Relaxed structures: MoRu11

A uniaxial stress strained MoRu11 along [1-100]. Positive strain is tensile. Indices refer to the conventional cell of the ordered crystal (R32). On the hexagonal axes of the simpler crystal in which Mo and Ru aren't told apart, [1-100] is of the type <11-20>. The atoms and the rest of the lattice relaxed, so that the only stress is the imposed one.

MoRu11 (R32), -1% uniaxial strain along [1-100], relaxed in PBE (Quantum ESPRESSO):
{"group": "C2", "cell": {"a": 8.107, "b": 4.741, "c": 9.049, "beta": 107.38}, "sites": [["Mo", "2a", 0, 0.9991, 0], ["Ru", "2b", 0, 0.4995, 0.5], ["Ru", "4c", 0.0835, 0.1676, 0.7493], ["Ru", "4c", 0.0835, 0.6667, 0.2505], ["Ru", "4c", 0.1656, 0.9995, 0.4967], ["Ru", "4c", 0.1669, 0.4992, 0.0006], ["Ru", "4c", 0.2494, 0.6676, 0.7492]]}

MoRu11 (R32), -0.5% uniaxial strain along [1-100], relaxed in PBE (Quantum ESPRESSO):
{"group": "C2", "cell": {"a": 8.148, "b": 4.735, "c": 9.045, "beta": 107.47}, "sites": [["Mo", "2a", 0, 0.9996, 0], ["Ru", "2b", 0, 0.4997, 0.5], ["Ru", "4c", 0.0834, 0.1673, 0.7494], ["Ru", "4c", 0.0835, 0.6664, 0.2505], ["Ru", "4c", 0.1656, 0.9998, 0.4967], ["Ru", "4c", 0.1669, 0.4996, 0.0006], ["Ru", "4c", 0.2495, 0.6673, 0.7493]]}

MoRu11 (R32), +0.5% uniaxial strain along [1-100], relaxed in PBE (Quantum ESPRESSO):
{"group": "C2", "cell": {"a": 8.23, "b": 4.721, "c": 9.038, "beta": 107.67}, "sites": [["Mo", "2a", 0, 0.0004, 0], ["Ru", "2b", 0, 0.5003, 0.5], ["Ru", "4c", 0.0834, 0.1666, 0.7494], ["Ru", "4c", 0.0836, 0.6657, 0.2507], ["Ru", "4c", 0.1656, 0.0002, 0.4967], ["Ru", "4c", 0.1669, 0.5004, 0.0006], ["Ru", "4c", 0.2495, 0.6667, 0.7495]]}

MoRu11 (R32), +1% uniaxial strain along [1-100], relaxed in PBE (Quantum ESPRESSO):
{"group": "C2", "cell": {"a": 8.271, "b": 4.715, "c": 9.034, "beta": 107.77}, "sites": [["Mo", "2a", 0, 0.0008, 0], ["Ru", "2b", 0, 0.5005, 0.5], ["Ru", "4c", 0.0834, 0.1663, 0.7494], ["Ru", "4c", 0.0836, 0.6654, 0.2507], ["Ru", "4c", 0.1656, 0.0005, 0.4968], ["Ru", "4c", 0.1668, 0.5007, 0.0006], ["Ru", "4c", 0.2496, 0.6664, 0.7495]]}

MoRu11 (R32), +1% uniaxial strain along [1-100], other dimensions held, relaxed in PBE (Quantum ESPRESSO):
{"group": "C2", "cell": {"a": 8.271, "b": 4.728, "c": 9.05, "beta": 107.74}, "sites": [["Mo", "2a", 0, 0.0006, 0], ["Ru", "2b", 0, 0.5004, 0.5], ["Ru", "4c", 0.0834, 0.1665, 0.7494], ["Ru", "4c", 0.0836, 0.6656, 0.2507], ["Ru", "4c", 0.1656, 0.0003, 0.4967], ["Ru", "4c", 0.1668, 0.5006, 0.0006], ["Ru", "4c", 0.2496, 0.6665, 0.7495]]}
